Relaxed structures: RuAl

In RuAl, every Al atom was replaced by Ge, Sn or Pt. Each began in the structure of RuAl, and the atoms and the lattice relaxed within its symmetry.

RuAl (Pm-3m), relaxed in WC (SIESTA):
{"group": "Pm-3m", "cell": {"a": 2.99}, "sites": [["Al", "1b", 0.5, 0.5, 0.5], ["Ru", "1a", 0, 0, 0]]}

RuGe (Pm-3m), relaxed in TM (VASP):
{"group": "Pm-3m", "cell": {"a": 3.002}, "sites": [["Ge", "1b", 0.5, 0.5, 0.5], ["Ru", "1a", 0, 0, 0]]}

RuGe (Pm-3m), relaxed in rSCAN (GPAW):
{"group": "Pm-3m", "cell": {"a": 3.006}, "sites": [["Ge", "1b", 0.5, 0.5, 0.5], ["Ru", "1a", 0, 0, 0]]}

RuGe (Pm-3m), relaxed in WC (SIESTA):
{"group": "Pm-3m", "cell": {"a": 3.02}, "sites": [["Ge", "1b", 0.5, 0.5, 0.5], ["Ru", "1a", 0, 0, 0]]}

RuSn (Pm-3m), relaxed in TM (VASP):
{"group": "Pm-3m", "cell": {"a": 3.201}, "sites": [["Ru", "1a", 0, 0, 0], ["Sn", "1b", 0.5, 0.5, 0.5]]}

RuSn (Pm-3m), relaxed in rSCAN (GPAW):
{"group": "Pm-3m", "cell": {"a": 3.207}, "sites": [["Ru", "1a", 0, 0, 0], ["Sn", "1b", 0.5, 0.5, 0.5]]}

RuSn (Pm-3m), relaxed in WC (SIESTA):
{"group": "Pm-3m", "cell": {"a": 3.224}, "sites": [["Ru", "1a", 0, 0, 0], ["Sn", "1b", 0.5, 0.5, 0.5]]}

RuPt (Pm-3m), unstable to distortion according to a learned potential, relaxed in TM (VASP):
{"group": "Pm-3m", "cell": {"a": 3.082}, "sites": [["Pt", "1b", 0.5, 0.5, 0.5], ["Ru", "1a", 0, 0, 0]]}

RuPt (Pm-3m), unstable to distortion according to a learned potential, relaxed in rSCAN (GPAW):
{"group": "Pm-3m", "cell": {"a": 3.091}, "sites": [["Pt", "1b", 0.5, 0.5, 0.5], ["Ru", "1a", 0, 0, 0]]}

RuSn (Pm-3m), held on the lattice of RuAl, relaxed in r2SCAN (VASP):
{"group": "Pm-3m", "cell": {"a": 2.982}, "sites": [["Ru", "1a", 0, 0, 0], ["Sn", "1b", 0.5, 0.5, 0.5]]}

RuSn (Pm-3m), held on the lattice of RuAl, relaxed in PBEsol (VASP):
{"group": "Pm-3m", "cell": {"a": 2.976}, "sites": [["Ru", "1a", 0, 0, 0], ["Sn", "1b", 0.5, 0.5, 0.5]]}

RuSn (Pm-3m), held on the lattice of RuAl, relaxed in TM (VASP):
{"group": "Pm-3m", "cell": {"a": 2.979}, "sites": [["Ru", "1a", 0, 0, 0], ["Sn", "1b", 0.5, 0.5, 0.5]]}

RuSn (Pm-3m), held on the lattice of RuAl, relaxed in rSCAN (GPAW):
{"group": "Pm-3m", "cell": {"a": 2.985}, "sites": [["Ru", "1a", 0, 0, 0], ["Sn", "1b", 0.5, 0.5, 0.5]]}
